Relaxed structures: Zr4PtGa

In Zr4PtGa, one Zr atom in 16 was replaced by Y, Hf or Ta. All runs used one cell of 24 atoms, in which the atoms and the lattice relaxed.

Zr4PtGa (I422), relaxed in BEEF-vdW (VASP):
{"group": "I422", "cell": {"a": 6.736, "c": 5.433}, "sites": [["Ga", "2b", 0, 0, 0.5], ["Pt", "2a", 0, 0, 0], ["Zr", "8j", 0.1563, 0.3437, 0.75]]}

Zr4PtGa (I422), relaxed in HSE06 (our DFT code):
{"group": "I422", "cell": {"a": 6.682, "c": 5.435}, "sites": [["Ga", "2b", 0, 0, 0.5], ["Pt", "2a", 0, 0, 0], ["Zr", "8j", 0.1571, 0.3429, 0.75]]}

Y substituting for Zr in Zr4PtGa (I422), 1 in 16, relaxed in r2SCAN (our DFT code):
24
Lattice="0.0519 -6.7159 5.4562 -6.727 0.063 5.4705 -6.7159 0.0519 -5.4562" pbc="T T T"
Ga -6.702 0.047 -2.731
Zr -7.777 -2.243 -1.4
Zr -4.397 -1.02 -1.394
Pt -6.66 -6.627 -0.001
Ga -10.061 -3.258 0.014
Zr -4.342 -5.656 1.36
Zr -7.833 -4.441 1.369
Y -5.654 -2.262 1.369
Zr -12.354 -2.183 1.376
Zr -9.048 -0.95 1.379
Zr -2.285 -1.03 1.372
Pt -10.019 -3.268 2.74
Pt -3.332 -3.34 2.733
Zr -12.329 -4.302 4.046
Zr -8.963 -5.601 4.099
Zr -2.278 -5.623 4.096
Zr -5.635 -4.385 4.139
Zr -4.413 -1.005 4.133
Zr -7.758 -2.21 4.163
Ga -10.021 -3.296 5.448
Pt -6.68 -6.656 5.462
Zr -4.37 -5.609 6.823
Zr -7.745 -4.341 6.833
Ga -6.699 -6.618 8.217

Y substituting for Zr in Zr4PtGa (I422), 1 in 16, relaxed in PBEsol (our DFT code):
24
Lattice="0.0187 -6.6786 5.3447 -6.6874 0.0274 5.3558 -6.6786 0.0187 -5.3447" pbc="T T T"
Ga -6.664 0.013 -2.673
Zr -7.743 -2.268 -1.366
Zr -4.364 -1.022 -1.361
Pt -6.655 -6.637 -0.002
Ga -10.021 -3.29 0.009
Zr -4.347 -5.647 1.333
Zr -7.795 -4.44 1.34
Y -5.642 -2.286 1.34
Zr -12.302 -2.241 1.346
Zr -9.002 -0.992 1.347
Zr -2.277 -1.036 1.34
Pt -9.992 -3.299 2.683
Pt -3.328 -3.337 2.674
Zr -8.948 -5.622 4.011
Zr -2.298 -5.612 4.014
Zr -5.623 -4.388 4.047
Zr -12.288 -4.345 3.971
Zr -4.378 -1.009 4.042
Zr -7.727 -2.246 4.065
Ga -9.981 -3.328 5.338
Pt -6.674 -6.652 5.351
Zr -4.373 -5.6 6.685
Zr -7.713 -4.349 6.691
Ga -6.692 -6.617 8.043

Y substituting for Zr in Zr4PtGa (I422), 1 in 16, relaxed in BEEF-vdW (VASP):
24
Lattice="0.0291 -6.7545 5.4652 -6.7642 0.0387 5.4776 -6.7545 0.0291 -5.4652" pbc="T T T"
Ga -6.741 0.024 -2.734
Zr -7.826 -2.285 -1.401
Zr -4.416 -1.031 -1.395
Pt -6.72 -6.697 -0.002
Ga -10.129 -3.313 0.011
Zr -4.387 -5.704 1.363
Zr -7.883 -4.484 1.371
Y -5.701 -2.302 1.371
Zr -12.438 -2.246 1.377
Zr -9.103 -0.988 1.379
Zr -2.304 -1.04 1.372
Pt -3.363 -3.37 2.736
Pt -10.096 -3.321 2.744
Zr -9.042 -5.671 4.104
Zr -2.315 -5.672 4.103
Zr -12.422 -4.369 4.058
Zr -5.684 -4.427 4.143
Zr -4.43 -1.017 4.137
Zr -7.807 -2.259 4.161
Pt -6.74 -6.719 5.471
Ga -10.09 -3.349 5.458
Zr -4.41 -5.66 6.836
Zr -7.795 -4.387 6.842
Ga -6.758 -6.681 8.227

Y substituting for Zr in Zr4PtGa (I422), 1 in 16, relaxed in HSE06 (our DFT code) (doubtful: the cells may differ in a second way, such as a distortion that only some of them made, so their differences needn't come from the stated change):
24
Lattice="0.1728 -6.696 5.4755 -6.714 0.1908 5.4982 -6.696 0.1728 -5.4755" pbc="T T T"
Ga -6.686 0.172 -2.741
Zr -7.695 -2.121 -1.417
Zr -4.385 -0.962 -1.411
Pt -6.515 -6.461 0.003
Ga -9.972 -3.065 0.021
Pt -6.717 0.177 0.009
Zr -4.214 -5.56 1.362
Zr -7.773 -4.325 1.377
Y -5.595 -2.147 1.377
Zr -12.269 -1.934 1.389
Zr -2.282 -0.972 1.387
Zr -9.008 -0.766 1.393
Pt -3.271 -3.269 2.745
Pt -9.909 -3.067 2.751
Zr -12.218 -4.028 4.037
Zr -2.153 -5.555 4.113
Zr -8.83 -5.401 4.118
Zr -5.569 -4.247 4.171
Zr -7.667 -2.057 4.215
Zr -4.41 -0.937 4.165
Ga -9.934 -3.094 5.47
Zr -4.247 -5.53 6.843
Zr -7.663 -4.197 6.864
Ga -6.56 -6.469 8.258

Hf substituting for Zr in Zr4PtGa (I422), 1 in 16, relaxed in r2SCAN (our DFT code):
24
Lattice="-0.0699 -6.6941 5.4195 -6.694 -0.0699 5.4194 -6.6941 -0.0699 -5.4195" pbc="T T T"
Ga -6.697 -0.071 -2.706
Zr -7.771 -2.375 -1.35
Zr -4.396 -1.087 -1.36
Ga -3.384 -3.375 -0.001
Pt -6.682 -0.088 0.007
Pt -0.002 0 0.002
Zr -4.471 -5.673 1.356
Zr -7.791 -4.479 1.355
Zr -12.372 -2.435 1.355
Hf -5.663 -2.351 1.355
Zr -8.985 -1.159 1.354
Zr -2.301 -1.084 1.355
Pt -10.076 -3.454 2.707
Pt -3.4 -3.37 2.703
Ga -6.687 -0.072 2.711
Zr -9.059 -5.745 4.072
Zr -2.363 -5.677 4.058
Zr -12.38 -4.528 4.073
Zr -5.687 -4.459 4.06
Zr -7.77 -2.374 4.056
Zr -4.399 -1.084 4.07
Ga -3.383 -3.385 5.415
Zr -4.466 -5.683 6.774
Zr -7.783 -4.471 6.774

Hf substituting for Zr in Zr4PtGa (I422), 1 in 16, relaxed in PBEsol (our DFT code):
24
Lattice="-0.0461 -6.6543 5.3174 -6.6552 -0.0453 5.3185 -6.6543 -0.0461 -5.3174" pbc="T T T"
Ga -6.657 -0.048 -2.655
Zr -7.712 -2.34 -1.325
Zr -4.364 -1.064 -1.335
Ga -3.351 -3.344 -0.003
Pt -6.646 -0.06 0.006
Pt -0.002 0 0.002
Zr -4.418 -5.631 1.331
Zr -7.728 -4.423 1.33
Zr -12.292 -2.378 1.33
Hf -5.623 -2.318 1.33
Zr -8.936 -1.113 1.329
Zr -2.29 -1.062 1.329
Pt -10.006 -3.397 2.657
Pt -3.364 -3.341 2.653
Ga -6.649 -0.046 2.662
Zr -8.987 -5.681 3.995
Zr -2.332 -5.637 3.982
Zr -12.299 -4.451 3.998
Zr -5.645 -4.407 3.984
Zr -7.71 -2.339 3.981
Zr -4.368 -1.06 3.994
Ga -3.352 -3.353 5.314
Zr -4.413 -5.64 6.648
Zr -7.721 -4.416 6.648

Hf substituting for Zr in Zr4PtGa (I422), 1 in 16, relaxed in BEEF-vdW (VASP):
24
Lattice="-0.0564 -6.73 5.431 -6.7319 -0.0545 5.4333 -6.73 -0.0564 -5.431" pbc="T T T"
Ga -6.734 -0.057 -2.711
Zr -7.805 -2.376 -1.353
Zr -4.414 -1.082 -1.363
Ga -3.394 -3.388 -0.002
Pt -6.72 -0.073 0.008
Pt -0.002 0 0.002
Zr -4.478 -5.701 1.359
Zr -7.819 -4.481 1.359
Zr -12.437 -2.424 1.36
Hf -5.691 -2.353 1.359
Zr -9.039 -1.14 1.358
Zr -2.317 -1.079 1.357
Pt -10.124 -3.451 2.715
Pt -3.411 -3.381 2.709
Ga -6.726 -0.056 2.719
Zr -9.1 -5.761 4.082
Zr -2.369 -5.705 4.067
Zr -12.444 -4.519 4.084
Zr -5.714 -4.467 4.071
Zr -7.803 -2.374 4.067
Zr -4.42 -1.076 4.08
Ga -3.395 -3.395 5.429
Zr -4.473 -5.709 6.791
Zr -7.815 -4.474 6.791

Hf substituting for Zr in Zr4PtGa (I422), 1 in 16, relaxed in HSE06 (our DFT code) (doubtful: the cells may differ in a second way, such as a distortion that only some of them made, so their differences needn't come from the stated change):
24
Lattice="-0.2279 -6.688 5.4287 -6.6856 -0.2302 5.4259 -6.688 -0.2279 -5.4287" pbc="T T T"
Ga -6.69 -0.23 -2.71
Zr -7.837 -2.539 -1.356
Zr -4.399 -1.171 -1.361
Pt -6.918 -6.915 0.002
Ga -3.457 -3.453 -0.002
Pt -6.678 -0.242 0.006
Zr -4.619 -5.754 1.358
Zr -7.868 -4.64 1.356
Zr -12.428 -2.742 1.355
Hf -5.74 -2.511 1.356
Zr -8.982 -1.39 1.354
Zr -2.302 -1.155 1.357
Pt -10.143 -3.689 2.711
Pt -3.47 -3.449 2.706
Zr -9.202 -5.974 4.075
Zr -2.514 -5.746 4.066
Zr -12.452 -4.834 4.074
Zr -5.767 -4.608 4.068
Zr -7.832 -2.538 4.064
Zr -4.399 -1.171 4.073
Ga -3.458 -3.462 5.423
Zr -4.612 -5.762 6.784
Zr -7.857 -4.631 6.783
Ga -6.909 -6.916 8.143

Ta substituting for Zr in Zr4PtGa (I422), 1 in 16, relaxed in r2SCAN (our DFT code):
24
Lattice="-0.0166 -6.6878 5.4107 -6.6659 -0.0385 5.3826 -6.6878 -0.0166 -5.4107" pbc="T T T"
Zr -7.72 -2.324 -1.337
Zr -4.417 -1.067 -1.326
Ga -3.386 -3.325 0.024
Pt -6.671 -0.032 -0.01
Zr -7.692 -4.373 1.342
Zr -12.321 -2.353 1.328
Ta -5.65 -2.331 1.342
Zr -8.94 -1.111 1.332
Zr -2.302 -1.058 1.348
Zr -4.431 -5.621 1.352
Ga -6.713 -6.703 2.704
Pt -10.042 -3.378 2.685
Pt -3.351 -3.352 2.694
Ga -6.644 -0.066 2.66
Zr -8.99 -5.652 4.046
Zr -2.284 -5.654 4.049
Zr -5.643 -4.401 4.022
Zr -7.718 -2.339 4.002
Zr -4.386 -1.098 4.01
Zr -12.324 -4.437 4.065
Ga -3.335 -3.377 5.391
Pt -6.658 -0.057 5.382
Zr -4.394 -5.67 6.747
Zr -7.728 -4.431 6.739

Ta substituting for Zr in Zr4PtGa (I422), 1 in 16, relaxed in PBEsol (our DFT code):
24
Lattice="-0.0111 -6.649 5.3091 -6.6298 -0.0303 5.2848 -6.649 -0.0111 -5.3091" pbc="T T T"
Zr -7.671 -2.305 -1.312
Zr -4.385 -1.054 -1.307
Ga -3.361 -3.305 0.019
Pt -6.632 -0.025 -0.01
Zr -4.393 -5.594 1.327
Zr -7.642 -4.338 1.318
Zr -12.253 -2.33 1.306
Ta -5.617 -2.313 1.318
Zr -8.899 -1.089 1.309
Zr -2.292 -1.044 1.324
Pt -9.978 -3.354 2.637
Pt -3.329 -3.328 2.646
Ga -6.61 -0.056 2.617
Ga -6.669 -6.659 2.651
Zr -5.609 -4.367 3.948
Zr -7.669 -2.32 3.932
Zr -4.359 -1.08 3.943
Zr -8.938 -5.619 3.976
Zr -2.275 -5.622 3.97
Zr -12.255 -4.395 3.989
Ga -3.315 -3.353 5.294
Pt -6.628 -0.043 5.284
Zr -4.36 -5.637 6.622
Zr -7.68 -4.395 6.615

Ta substituting for Zr in Zr4PtGa (I422), 1 in 16, relaxed in BEEF-vdW (VASP):
24
Lattice="-0.0084 -6.7238 5.4234 -6.704 -0.0282 5.3981 -6.7238 -0.0084 -5.4234" pbc="T T T"
Zr -7.755 -2.328 -1.338
Zr -4.434 -1.064 -1.333
Ga -3.397 -3.341 0.022
Pt -6.708 -0.021 -0.011
Zr -7.724 -4.382 1.346
Zr -12.391 -2.352 1.334
Ta -5.681 -2.338 1.346
Zr -8.999 -1.095 1.338
Zr -4.438 -5.656 1.355
Zr -2.318 -1.056 1.353
Ga -6.74 -6.731 2.709
Pt -10.09 -3.386 2.693
Pt -3.363 -3.365 2.703
Ga -6.684 -0.054 2.671
Zr -5.671 -4.413 4.031
Zr -7.756 -2.343 4.015
Zr -4.407 -1.091 4.025
Zr -9.037 -5.678 4.059
Zr -2.297 -5.685 4.057
Zr -12.39 -4.441 4.076
Ga -3.35 -3.389 5.407
Pt -6.701 -0.044 5.397
Zr -4.408 -5.699 6.763
Zr -7.764 -4.441 6.757

Ta substituting for Zr in Zr4PtGa (I422), 1 in 16, relaxed in HSE06 (our DFT code) (doubtful: the cells may differ in a second way, such as a distortion that only some of them made, so their differences needn't come from the stated change):
24
Lattice="-0.1839 -6.6732 5.4334 -6.647 -0.21 5.3993 -6.6732 -0.1839 -5.4334" pbc="T T T"
Zr -7.773 -2.497 -1.346
Zr -4.417 -1.156 -1.331
Ga -3.464 -3.397 0.027
Pt -6.654 -0.197 -0.011
Zr -7.767 -4.542 1.346
Zr -12.363 -2.675 1.329
Ta -5.728 -2.503 1.346
Zr -8.911 -1.358 1.333
Zr -4.583 -5.686 1.358
Zr -2.298 -1.136 1.353
Ga -6.863 -6.853 2.716
Pt -10.106 -3.623 2.689
Pt -3.422 -3.429 2.702
Ga -6.622 -0.239 2.664
Zr -5.722 -4.548 4.038
Zr -7.77 -2.514 4.012
Zr -4.381 -1.192 4.022
Zr -9.136 -5.882 4.05
Zr -2.434 -5.727 4.074
Zr -12.386 -4.755 4.079
Ga -3.405 -3.454 5.409
Pt -6.638 -0.234 5.402
Zr -4.544 -5.746 6.772
Zr -7.805 -4.606 6.762
